Computed properties of SmNi3B2 (P6/mmm)

This crystal was derived from SmCo3B2 (P6/mmm) by replacing Co by Ni.

We optimised the atoms and lattice with plane-wave PBEsol in VASP, keeping the symmetry. For comparison we relaxed it with the machine-learned potential MACE-MPA-0 and rMS-RPBEl (VASP).

Computing times, on virtual CPUs of a shared Intel Xeon server
Method | k-points | One run
PBEsol (VASP) | 9×9×13 | not given
rMS-RPBEl (VASP) | 9×9×13 | not given
MACE-MPA-0 | n/a | under 1 s on 1 CPU
PBEsol+DMFT (w2dynamics) | 22×14×14 | 5.1 min on 8 CPUs
One run is the wall time to compute the 6-atom cell from scratch, at fixed geometry with those k-points, plus any analysis of its bands, orbitals and charges, which differs between methods. DMFT's k-points and times are for primitive cells, which can have fewer atoms, and one run covers its bands and all the iterations of its loop.

A machine-learned potential finds that this structure, once disturbed, distorts and gains at least 12 meV per atom. PBEsol: Without U the 4f levels lie too near the Fermi level. rMS-RPBEl: Without U the 4f levels lie too near the Fermi level. rMS-RPBEl is a regularised meta-GGA “made simple”, meant for molecules on metals. The density of states is a broadened average over interpolated bands, and can be 20% or more from the value at the Fermi level itself. The spins were started parallel, and another order may lie lower.

Hexagonal, P6/mmm (No. 191), with a = 5.089 Å, c = 2.951 Å
B 2c (1/3, 2/3, 0)
Ni 3g (0, 1/2, 1/2)
Sm 1a (0, 0, 0)

Property | PBEsol | MACE-MPA-0 | rMS-RPBEl
Formation energy (eV/atom) | −0.397 | −0.422 | n/a
Spin moment per atom (μB) | 0.98 | n/a | 1.00
Volume per atom (Å³) | 11.03 | 11.49 | 11.28
Bulk modulus (GPa) | n/a | 180 | n/a
Density of states at E_F (states/eV per atom) | 1.59 | n/a | 1.17

It has no band gap in PBEsol, and the states at the Fermi level are mainly Sm f and Ni d. Dynamical mean-field theory (PBEsol+DMFT in w2dynamics; U = 8.5 eV and J = 0.93 eV on Ni d; no 4f states) describes the paramagnet at 600 K. Such results depend on U and J. The paramagnet is a Fermi liquid. It has a mass enhancement of 1.2 and no large unscreened d moment.

At 0 K, MACE-MPA-0 finds it unstable, with imaginary vibration in a supercell of 48 atoms (down to 48i cm⁻¹).